Orthorhombic Sr4BiSb from first principles

This crystal was modelled from Ba4BiSb (I4mm; itself made from Ba2Bi by substitution) by replacing Ba by Sr, then rearranging the Sb and Bi atoms into a pattern of space group Cmcm.

The geometry is from PBEsol (GPAW, 550 eV cutoff) under symmetry constraints. Values from the machine-learned potential MACE-MPA-0 follow a separate relaxation.

Computing times, on virtual CPUs of a shared server
Method | k-points | One run
PBEsol (GPAW) | 3×4×4 | 4.1 min on 6 CPUs
r2SCAN0 (VASP) | 2×2×2 | not given
MACE-MPA-0 | n/a | under 1 s on 1 CPU
One run is the wall time to compute the 12-atom cell from scratch, at fixed geometry with those k-points, plus any analysis of its bands, orbitals and charges, which differs between methods.

Property | PBEsol | MACE-MPA-0
Formation energy (eV/atom) | −0.837 | −0.793
Volume per atom (Å³) | 37.07 | 38.68
Bulk modulus (GPa) | n/a | 27

It has no band gap in PBEsol.

At 0 K, MACE-MPA-0 finds no imaginary vibration in a supercell of 48 atoms.

The crystal is orthorhombic, Cmcm (No. 63), with a = 7.084 Å, b = 17.762 Å, c = 7.071 Å. Its sites are Sb 4c (0, 0.6161, 1/4); Bi 4c (0, 0.1139, 3/4); Sr 8d (1/4, 1/4, 0), 4c (0, 0.4293, 1/4), 4c (0, 0.0737, 1/4).